Relaxed structures: WRuO4

Films of WRuO4 with (100) faces were cut to different thicknesses. Each has the bulk's composition, and bare surfaces. Indices refer to the conventional cell of the ordered crystal (Cmmm). On the tetragonal axes of the simpler crystal in which Ru and W aren't told apart, (100) is of the type {110}. The in-plane lattice was held at the bulk's, and all atoms relaxed.

The (100) surface of WRuO4 (Cmmm), 13.5 Å film, relaxed in PBEsol (VASP):
24
Lattice="6.8496 0 0 0 2.779 0 0 0 26.0409" pbc="T T F"
O 0 0 6.316
Ru 0 1.389 7.602
O 2.071 1.389 7.68
O 4.779 1.389 7.68
W 3.425 0 8.163
O 0 0 9.266
O 3.425 0 9.961
W 0 0 11.12
O 1.427 1.389 11.321
O 5.422 1.389 11.321
Ru 3.425 1.389 11.517
O 3.425 0 12.886
O 0 0 13.154
Ru 0 1.389 14.524
O 1.998 1.389 14.719
O 4.852 1.389 14.719
W 3.425 0 14.92
O 0 0 16.08
O 3.425 0 16.775
W 0 0 17.878
O 1.354 1.389 18.361
Ru 3.425 1.389 18.438
O 5.495 1.389 18.361
O 3.425 0 19.724
